Relaxed structures: Ta3Mo3N4

The amount of P in Ta3Mo3N4 was varied, by putting it in place of one N atom (site 3 of 4) in cells of 40, 20 and 10 atoms. In each cell the atoms and the lattice relaxed.

Ta3Mo3N4 (P4mm), relaxed in revPBE (GPAW):
{"group": "P4mm", "cell": {"a": 3.054, "c": 12.694}, "sites": [["Mo", "1a", 0, 0, 0.0046], ["Mo", "1b", 0.5, 0.5, 0.1471], ["Mo", "1b", 0.5, 0.5, 0.4995], ["N", "1a", 0, 0, 0.1729], ["N", "1a", 0, 0, 0.8264], ["N", "1b", 0.5, 0.5, 0.3231], ["N", "1b", 0.5, 0.5, 0.6758], ["Ta", "1a", 0, 0, 0.3515], ["Ta", "1a", 0, 0, 0.6462], ["Ta", "1b", 0.5, 0.5, 0.8529]]}

Ta3Mo3N4 (P4mm), relaxed in TPSS (VASP):
{"group": "P4mm", "cell": {"a": 3.041, "c": 12.64}, "sites": [["Mo", "1a", 0, 0, 0.0041], ["Mo", "1b", 0.5, 0.5, 0.1468], ["Mo", "1b", 0.5, 0.5, 0.4995], ["N", "1a", 0, 0, 0.1739], ["N", "1a", 0, 0, 0.8259], ["N", "1b", 0.5, 0.5, 0.3226], ["N", "1b", 0.5, 0.5, 0.6763], ["Ta", "1a", 0, 0, 0.3521], ["Ta", "1a", 0, 0, 0.6459], ["Ta", "1b", 0.5, 0.5, 0.8531]]}

P substituting for N (site 3 of 4) in Ta3Mo3N4 (P4mm), 6.25% P, relaxed in PBEsol (Quantum ESPRESSO):
{"group": "I4mm", "cell": {"a": 6.079, "c": 25.193}, "sites": [["Mo", "2a", 0, 0, 0.5003], ["Mo", "2a", 0, 0, 0.9974], ["Mo", "4b", 0, 0.5, 0.0008], ["Mo", "8c", 0.2361, 0.2361, 0.5715], ["Mo", "8c", 0.2481, 0.2481, 0.751], ["N", "2a", 0, 0, 0.4133], ["N", "2a", 0, 0, 0.5898], ["N", "2a", 0, 0, 0.9114], ["N", "4b", 0, 0.5, 0.0855], ["N", "4b", 0, 0.5, 0.4128], ["N", "8c", 0.2491, 0.2491, 0.6628], ["N", "8c", 0.2496, 0.2496, 0.3379], ["P", "2a", 0, 0, 0.0898], ["Ta", "2a", 0, 0, 0.1838], ["Ta", "2a", 0, 0, 0.3233], ["Ta", "2a", 0, 0, 0.6782], ["Ta", "2a", 0, 0, 0.8234], ["Ta", "4b", 0, 0.5, 0.1753], ["Ta", "4b", 0, 0.5, 0.3238], ["Ta", "8c", 0.2497, 0.2497, 0.925]]}

P substituting for N (site 3 of 4) in Ta3Mo3N4 (P4mm), 12.5% P, relaxed in PBEsol (Quantum ESPRESSO):
20
Lattice="-2.9895 2.9895 0 -2.9895 -2.9895 0 2.9895 0 14.2489" pbc="T T T"
Mo -1.495 -1.495 1.372
Mo -1.495 1.495 1.372
N -2.989 0 1.575
P 0 0 2.867
N -1.495 -1.495 5.306
N -1.495 1.495 5.306
Ta 0 0 5.453
Ta -2.989 0 5.595
Mo -1.495 -1.495 7.484
Mo -1.495 1.495 7.484
Ta 0 0 9.349
Ta -2.989 0 9.355
N -1.495 -1.495 9.714
N -1.495 1.495 9.714
N -2.989 0 11.65
N 0 0 11.585
Ta -1.495 -1.495 11.941
Ta -1.495 1.495 11.941
Mo 0 0 13.798
Mo -2.989 0 13.874

P substituting for N (site 3 of 4) in Ta3Mo3N4 (P4mm), 25% P, relaxed in PBEsol (Quantum ESPRESSO):
10
Lattice="3.0295 0 0 0 3.0295 0 0 0 13.7529" pbc="T T T"
Mo 1.515 1.515 1.262
P 0 0 2.565
N 1.515 1.515 4.979
Ta 0 0 5.188
Mo 1.515 1.515 7.146
Ta 0 0 8.982
N 1.515 1.515 9.344
N 0 0 11.249
Ta 1.515 1.515 11.537
Mo 0 0 13.389

P substituting for N (site 3 of 4) in Ta3Mo3N4 (P4mm), 25% P, relaxed in revPBE (GPAW):
10
Lattice="3.0667 0 0 0 3.0667 0 0 0 13.9805" pbc="T T T"
Mo 1.533 1.533 1.284
P 0 0 2.596
N 1.533 1.533 5.071
Ta 0 0 5.279
Mo 1.533 1.533 7.264
Ta 0 0 9.119
N 1.533 1.533 9.5
N 0 0 11.433
Ta 1.533 1.533 11.738
Mo 0 0 13.608

P substituting for N (site 3 of 4) in Ta3Mo3N4 (P4mm), 25% P, relaxed in TPSS (VASP):
10
Lattice="3.0522 0 0 0 3.0522 0 0 0 13.8865" pbc="T T T"
Mo 1.526 1.526 1.279
P 0 0 2.591
N 1.526 1.526 5.009
Ta 0 0 5.248
Mo 1.526 1.526 7.211
Ta 0 0 9.054
N 1.526 1.526 9.441
N 0 0 11.35
Ta 1.526 1.526 11.668
Mo 0 0 13.526
